Relaxed structures: CdC2O4

In CdC2O4, one C atom in 8 was replaced by P or Ge. All runs used one cell of 28 atoms, in which the atoms and the lattice relaxed.

CdC2O4 (P21/c), relaxed in r2SCAN+D3(BJ):
{"group": "P2_1/c", "cell": {"a": 5.797, "b": 5.242, "c": 6.301, "beta": 122.24}, "sites": [["C", "4e", 0.4561, 0.6233, 0.0377], ["Cd", "2a", 0, 0, 0], ["O", "4e", 0.2129, 0.6966, 0.891], ["O", "4e", 0.3724, 0.2342, 0.265]]}

CdC2O4 (P21/c), relaxed in HISS:
{"group": "P2_1/c", "cell": {"a": 5.824, "b": 5.333, "c": 6.377, "beta": 122.82}, "sites": [["C", "4e", 0.4531, 0.6152, 0.4124], ["Cd", "2a", 0, 0, 0], ["O", "4e", 0.2123, 0.6872, 0.3187], ["O", "4e", 0.3792, 0.2138, 0.1232]]}

P substituting for C in CdC2O4 (P21/c), 1 in 8, spin-polarized, relaxed in HSE06:
28
Lattice="-3.5208 0.2165 5.3857 -2.3075 -5.6243 -5.5477 2.4604 -5.3575 5.2109" pbc="T T T"
O -2.334 -6.54 -3.452
C -1.456 -6.136 -2.647
O -1.19 -6.678 -1.566
O -2.816 -4.094 -1.441
C -2.365 -3.509 -0.436
Cd 0.171 -10.836 -0.249
Cd 0.099 -5.6 -0.119
C -3.343 -7.552 -0.011
O -1.539 -9.136 0.313
O -1.529 -3.936 0.392
O -3.085 -7.033 1.088
O -4.439 -4.109 1.247
O -0.093 -6.646 1.978
C -4.181 -4.644 2.337
Cd -1.836 -8.301 2.43
Cd -1.726 -2.59 2.648
C 0.704 -6.053 2.771
O -3.327 -4.227 3.159
O -0.427 -3.693 4.011
O 0.747 -6.408 4.111
O -1.774 -6.896 4.354
O -1.937 -1.538 4.751
P -0.433 -7.119 4.99
C -0.161 -3.148 5.093
O -0.202 -6.66 6.386
O -2.057 -4.296 6.605
C -1.951 -4.764 7.777
O -1.074 -4.283 8.611

P substituting for C in CdC2O4 (P21/c), 1 in 8, spin-polarized, relaxed in PBEsol:
28
Lattice="-3.4641 0.1991 5.3201 -2.3255 -5.5386 -5.5011 2.4695 -5.2982 5.1935" pbc="T T T"
O -2.352 -6.478 -3.44
C -1.469 -6.07 -2.624
O -1.202 -6.63 -1.54
O -2.808 -4.084 -1.422
C -2.372 -3.489 -0.402
Cd 0.089 -5.522 -0.115
C -3.313 -7.439 -0.012
O -1.512 -9.039 0.317
O -1.535 -3.916 0.444
O -3.043 -6.896 1.086
O -4.415 -4.022 1.218
O -0.074 -6.582 1.956
C -4.153 -4.583 2.308
Cd -1.784 -8.183 2.411
Cd -1.685 -2.575 2.609
C 0.729 -5.985 2.753
O -3.294 -4.164 3.14
O -0.413 -3.707 3.974
O 0.794 -6.361 4.089
O -1.761 -6.797 4.319
O -1.902 -1.507 4.699
P -0.423 -7.036 4.988
Cd -3.278 -10.503 5.081
C -0.133 -3.137 5.053
O -0.192 -6.539 6.384
O -2.021 -4.196 6.523
C -1.889 -4.692 7.694
O -0.999 -4.212 8.529

P substituting for C in CdC2O4 (P21/c), 1 in 8, spin-polarized, relaxed in r2SCAN:
28
Lattice="-3.4108 0.1851 5.3361 -2.347 -5.4956 -5.5421 2.463 -5.2546 5.2421" pbc="T T T"
O -2.351 -6.449 -3.464
C -1.475 -6.042 -2.647
O -1.175 -6.62 -1.588
O -2.867 -4.098 -1.372
C -2.395 -3.483 -0.387
Cd 0.069 -5.488 -0.105
C -3.292 -7.366 -0.042
O -1.517 -8.98 0.306
O -1.565 -3.915 0.463
O -2.992 -6.797 1.027
O -4.439 -3.958 1.261
O -0.05 -6.561 1.968
C -4.149 -4.534 2.328
Cd -1.776 -8.107 2.413
Cd -1.654 -2.573 2.604
C 0.75 -5.958 2.763
O -3.297 -4.115 3.163
O -0.434 -3.727 4.037
O 0.837 -6.357 4.097
O -1.71 -6.722 4.338
O -1.866 -1.494 4.715
P -0.385 -6.968 5.008
Cd -3.221 -10.434 5.097
C -0.12 -3.133 5.088
O -0.144 -6.467 6.39
O -2.026 -4.126 6.589
C -1.857 -4.645 7.737
O -0.97 -4.169 8.57

P substituting for C in CdC2O4 (P21/c), 1 in 8, spin-polarized, relaxed in r2SCAN+D3(BJ):
28
Lattice="-3.3576 0.1741 5.3075 -2.3643 -5.4388 -5.5374 2.4652 -5.205 5.249" pbc="T T T"
O -2.357 -6.396 -3.467
C -1.482 -5.992 -2.649
O -1.165 -6.583 -1.602
O -2.884 -4.094 -1.347
C -2.401 -3.472 -0.374
C -3.271 -7.285 -0.058
Cd 0.058 -5.435 -0.102
O -1.508 -8.902 0.301
O -1.573 -3.901 0.48
O -2.956 -6.7 0.997
O -4.429 -3.892 1.259
O -0.029 -6.516 1.96
C -4.126 -4.481 2.315
Cd -1.754 -8.018 2.405
Cd -1.62 -2.56 2.585
C 0.77 -5.914 2.757
O -3.276 -4.063 3.152
O -0.426 -3.726 4.042
O 0.872 -6.329 4.083
O -1.677 -6.65 4.326
O -1.833 -1.479 4.695
P -0.359 -6.902 5.006
Cd -3.168 -10.333 5.071
C -0.098 -3.12 5.08
O -0.113 -6.388 6.381
O -2.005 -4.056 6.575
C -1.81 -4.592 7.711
O -0.922 -4.119 8.542

P substituting for C in CdC2O4 (P21/c), 1 in 8, spin-polarized, relaxed in HISS:
28
Lattice="-3.443 0.2048 5.3245 -2.3315 -5.5415 -5.5249 2.4759 -5.2912 5.2065" pbc="T T T"
O -2.346 -6.459 -3.44
C -1.472 -6.063 -2.637
O -1.2 -6.603 -1.565
O -2.806 -4.048 -1.439
C -2.356 -3.47 -0.437
Cd 0.086 -5.528 -0.111
C -3.308 -7.443 -0.023
O -1.518 -9.02 0.296
O -1.524 -3.897 0.386
O -3.037 -6.92 1.062
O -4.395 -4.049 1.214
O -0.076 -6.559 1.977
C -4.129 -4.585 2.294
Cd -1.78 -8.176 2.405
Cd -1.677 -2.568 2.618
C 0.724 -5.972 2.766
O -3.279 -4.174 3.112
O -0.401 -3.67 3.996
O 0.775 -6.334 4.095
O -1.725 -6.802 4.344
O -1.879 -1.519 4.723
P -0.395 -7.023 4.978
Cd -3.264 -10.487 5.082
C -0.118 -3.123 5.064
O -0.159 -6.574 6.367
O -1.992 -4.223 6.551
C -1.866 -4.693 7.711
O -0.991 -4.224 8.537

Ge substituting for C in CdC2O4 (P21/c), 1 in 8, relaxed in HSE06:
28
Lattice="-3.6962 0.2047 5.5319 -2.3166 -5.556 -5.6069 2.4979 -5.3461 5.3173" pbc="T T T"
O -2.412 -6.338 -3.616
C -1.492 -6.003 -2.812
O -1.279 -6.554 -1.736
O -2.597 -3.936 -1.706
C -2.307 -3.681 -0.514
O -1.336 -4.087 0.148
C -3.376 -7.382 0.191
O -1.589 -8.983 0.481
O -4.618 -4.012 1.231
O -3.131 -6.905 1.311
O -0.048 -6.479 2.02
C -4.28 -4.613 2.322
Cd -1.772 -8.034 2.656
C 0.759 -6.008 2.855
O -3.332 -4.316 3.035
Cd -1.667 -2.278 2.956
O 0.845 -6.36 4.048
O -0.446 -3.559 4.221
O -2.287 -7.24 4.68
O -1.935 -1.395 5.014
Cd -3.452 -5.465 5.285
Cd 2.158 -5.104 5.334
C -0.195 -3.043 5.324
Ge -1.1 -7.875 5.755
O -2.139 -4.262 6.732
O -0.624 -6.857 7.025
C -1.991 -4.671 7.889
O -1.156 -4.217 8.723

Ge substituting for C in CdC2O4 (P21/c), 1 in 8, relaxed in PBEsol:
28
Lattice="-3.617 0.1986 5.4335 -2.3322 -5.4757 -5.5474 2.5287 -5.2969 5.2826" pbc="T T T"
O -2.418 -6.311 -3.564
C -1.497 -5.956 -2.751
O -1.285 -6.508 -1.661
O -2.546 -3.906 -1.713
C -2.26 -3.614 -0.52
C -3.344 -7.281 0.165
O -1.293 -3.995 0.18
O -1.545 -8.89 0.454
O -4.576 -3.954 1.19
O -3.078 -6.776 1.28
O -0.027 -6.414 1.998
C -4.221 -4.564 2.279
Cd -1.712 -7.955 2.593
C 0.795 -5.952 2.84
Cd -1.673 -2.311 2.893
O -3.255 -4.254 2.991
O 0.879 -6.324 4.039
O -0.419 -3.572 4.137
O -2.233 -7.135 4.589
O -1.916 -1.38 4.937
Cd -3.365 -5.374 5.199
C -0.155 -3.032 5.239
Cd 2.247 -5.102 5.301
Ge -1.02 -7.729 5.676
O -2.054 -4.166 6.631
O -0.579 -6.702 6.972
C -1.883 -4.615 7.783
O -1.025 -4.172 8.617

Ge substituting for C in CdC2O4 (P21/c), 1 in 8, relaxed in r2SCAN:
28
Lattice="-3.5891 0.1801 5.4395 -2.3524 -5.4034 -5.5629 2.5452 -5.2569 5.3291" pbc="T T T"
O -2.4 -6.267 -3.576
C -1.489 -5.911 -2.76
O -1.258 -6.472 -1.686
O -2.586 -3.9 -1.676
C -2.3 -3.579 -0.495
C -3.32 -7.191 0.147
O -1.317 -3.936 0.199
O -1.547 -8.82 0.457
O -3.022 -6.662 1.237
O -4.59 -3.884 1.224
O -0.013 -6.356 2.032
C -4.214 -4.508 2.294
Cd -1.708 -7.879 2.612
C 0.813 -5.905 2.872
Cd -1.634 -2.331 2.873
O -3.252 -4.198 3.002
O 0.932 -6.312 4.05
O -0.428 -3.605 4.181
O -2.206 -7.058 4.633
O -1.877 -1.376 4.937
Cd -3.357 -5.308 5.234
Cd 2.303 -5.108 5.334
C -0.135 -3.043 5.259
Ge -1.026 -7.65 5.737
O -2.072 -4.08 6.705
O -0.526 -6.632 7.003
C -1.869 -4.554 7.835
O -1.001 -4.125 8.661

Ge substituting for C in CdC2O4 (P21/c), 1 in 8, relaxed in r2SCAN+D3(BJ):
28
Lattice="-3.548 0.1592 5.3826 -2.3784 -5.3204 -5.522 2.5666 -5.21 5.3257" pbc="T T T"
O -2.395 -6.222 -3.551
C -1.492 -5.858 -2.73
O -1.248 -6.425 -1.663
O -2.597 -3.882 -1.637
C -2.314 -3.525 -0.469
C -3.3 -7.101 0.127
O -1.327 -3.854 0.239
O -1.544 -8.742 0.456
O -2.984 -6.551 1.2
O -4.596 -3.82 1.224
O -0.001 -6.286 2.041
C -4.203 -4.457 2.278
Cd -1.689 -7.793 2.597
Cd -1.601 -2.362 2.805
C 0.832 -5.846 2.88
O -3.239 -4.145 2.983
O 0.971 -6.279 4.045
O -0.416 -3.628 4.151
O -2.174 -6.956 4.61
O -1.839 -1.38 4.877
Cd -3.335 -5.229 5.204
C -0.106 -3.052 5.216
Cd 2.369 -5.102 5.32
Ge -1.011 -7.536 5.731
O -2.057 -4 6.684
O -0.487 -6.532 6.997
C -1.829 -4.499 7.799
O -0.952 -4.08 8.618

Ge substituting for C in CdC2O4 (P21/c), 1 in 8, relaxed in HISS:
28
Lattice="-3.6077 0.1881 5.4544 -2.3513 -5.4687 -5.5752 2.5179 -5.2775 5.3097" pbc="T T T"
O -2.425 -6.261 -3.574
C -1.512 -5.925 -2.774
O -1.293 -6.465 -1.702
O -2.578 -3.877 -1.713
C -2.295 -3.607 -0.529
O -1.32 -3.995 0.131
C -3.354 -7.276 0.166
O -1.577 -8.87 0.447
O -4.566 -3.958 1.194
O -3.09 -6.794 1.271
O -0.032 -6.386 2.029
C -4.221 -4.556 2.278
Cd -1.738 -7.937 2.616
C 0.782 -5.932 2.857
Cd -1.645 -2.276 2.913
O -3.274 -4.258 2.979
O 0.884 -6.296 4.038
O -0.421 -3.539 4.178
O -2.228 -7.136 4.636
O -1.887 -1.385 4.97
Cd -3.38 -5.377 5.231
Cd 2.224 -5.087 5.323
C -0.151 -3.023 5.268
Ge -1.064 -7.759 5.718
O -2.063 -4.187 6.68
O -0.579 -6.767 6.987
C -1.891 -4.612 7.821
O -1.047 -4.177 8.646
